Relaxed structures: Zr3Mo4CrN8

A uniaxial stress strained Zr3Mo4CrN8 along [0001]. Positive strain is tensile. Indices refer to the conventional cell of the ordered crystal (P3m1). The atoms and the rest of the lattice relaxed, so that the only stress is the imposed one.

Zr3Mo4CrN8 (P3m1), -1.6% uniaxial strain along [0001], relaxed in PBEsol (VASP) (doubtful):
{"group": "P3m1", "cell": {"a": 2.925, "c": 22.288}, "sites": [["Cr", "1a", 0, 0, 0.2438], ["Mo", "1a", 0, 0, 0.0057], ["Mo", "1a", 0, 0, 0.129], ["Mo", "1a", 0, 0, 0.6249], ["Mo", "1a", 0, 0, 0.8826], ["N", "1b", "1/3", "2/3", 0.1895], ["N", "1b", "1/3", "2/3", 0.4299], ["N", "1b", "1/3", "2/3", 0.6859], ["N", "1b", "1/3", "2/3", 0.9448], ["N", "1c", "2/3", "1/3", 0.067], ["N", "1c", "2/3", "1/3", 0.2961], ["N", "1c", "2/3", "1/3", 0.5644], ["N", "1c", "2/3", "1/3", 0.8225], ["Zr", "1a", 0, 0, 0.364], ["Zr", "1a", 0, 0, 0.4961], ["Zr", "1a", 0, 0, 0.7538]]}

Zr3Mo4CrN8 (P3m1), -0.8% uniaxial strain along [0001], relaxed in PBEsol (VASP) (doubtful):
{"group": "P3m1", "cell": {"a": 2.917, "c": 22.469}, "sites": [["Cr", "1a", 0, 0, 0.2437], ["Mo", "1a", 0, 0, 0.0057], ["Mo", "1a", 0, 0, 0.1288], ["Mo", "1a", 0, 0, 0.6249], ["Mo", "1a", 0, 0, 0.8826], ["N", "1b", "1/3", "2/3", 0.1892], ["N", "1b", "1/3", "2/3", 0.43], ["N", "1b", "1/3", "2/3", 0.6858], ["N", "1b", "1/3", "2/3", 0.9449], ["N", "1c", "2/3", "1/3", 0.067], ["N", "1c", "2/3", "1/3", 0.2958], ["N", "1c", "2/3", "1/3", 0.5646], ["N", "1c", "2/3", "1/3", 0.8227], ["Zr", "1a", 0, 0, 0.3641], ["Zr", "1a", 0, 0, 0.4961], ["Zr", "1a", 0, 0, 0.7538]]}

Zr3Mo4CrN8 (P3m1), +0.8% uniaxial strain along [0001], relaxed in PBEsol (VASP) (doubtful):
{"group": "P3m1", "cell": {"a": 2.903, "c": 22.831}, "sites": [["Cr", "1a", 0, 0, 0.2437], ["Mo", "1a", 0, 0, 0.0056], ["Mo", "1a", 0, 0, 0.1286], ["Mo", "1a", 0, 0, 0.6251], ["Mo", "1a", 0, 0, 0.8826], ["N", "1b", "1/3", "2/3", 0.1887], ["N", "1b", "1/3", "2/3", 0.4302], ["N", "1b", "1/3", "2/3", 0.6857], ["N", "1b", "1/3", "2/3", 0.945], ["N", "1c", "2/3", "1/3", 0.0669], ["N", "1c", "2/3", "1/3", 0.2952], ["N", "1c", "2/3", "1/3", 0.5651], ["N", "1c", "2/3", "1/3", 0.8232], ["Zr", "1a", 0, 0, 0.3645], ["Zr", "1a", 0, 0, 0.4962], ["Zr", "1a", 0, 0, 0.7539]]}

Zr3Mo4CrN8 (P3m1), +1.6% uniaxial strain along [0001], relaxed in PBEsol (VASP) (doubtful):
{"group": "P3m1", "cell": {"a": 2.896, "c": 23.013}, "sites": [["Cr", "1a", 0, 0, 0.2437], ["Mo", "1a", 0, 0, 0.0055], ["Mo", "1a", 0, 0, 0.1285], ["Mo", "1a", 0, 0, 0.6251], ["Mo", "1a", 0, 0, 0.8825], ["N", "1b", "1/3", "2/3", 0.1885], ["N", "1b", "1/3", "2/3", 0.4302], ["N", "1b", "1/3", "2/3", 0.6856], ["N", "1b", "1/3", "2/3", 0.9452], ["N", "1c", "2/3", "1/3", 0.0669], ["N", "1c", "2/3", "1/3", 0.295], ["N", "1c", "2/3", "1/3", 0.5653], ["N", "1c", "2/3", "1/3", 0.8234], ["Zr", "1a", 0, 0, 0.3646], ["Zr", "1a", 0, 0, 0.4962], ["Zr", "1a", 0, 0, 0.7538]]}

Zr3Mo4CrN8 (P3m1), +1.6% uniaxial strain along [0001], other dimensions held, relaxed in PBEsol (VASP) (doubtful):
{"group": "P3m1", "cell": {"a": 2.91, "c": 23.013}, "sites": [["Cr", "1a", 0, 0, 0.2437], ["Mo", "1a", 0, 0, 0.0056], ["Mo", "1a", 0, 0, 0.1286], ["Mo", "1a", 0, 0, 0.6251], ["Mo", "1a", 0, 0, 0.8826], ["N", "1b", "1/3", "2/3", 0.1883], ["N", "1b", "1/3", "2/3", 0.4302], ["N", "1b", "1/3", "2/3", 0.6856], ["N", "1b", "1/3", "2/3", 0.9451], ["N", "1c", "2/3", "1/3", 0.0668], ["N", "1c", "2/3", "1/3", 0.295], ["N", "1c", "2/3", "1/3", 0.5653], ["N", "1c", "2/3", "1/3", 0.8234], ["Zr", "1a", 0, 0, 0.3646], ["Zr", "1a", 0, 0, 0.4962], ["Zr", "1a", 0, 0, 0.7539]]}
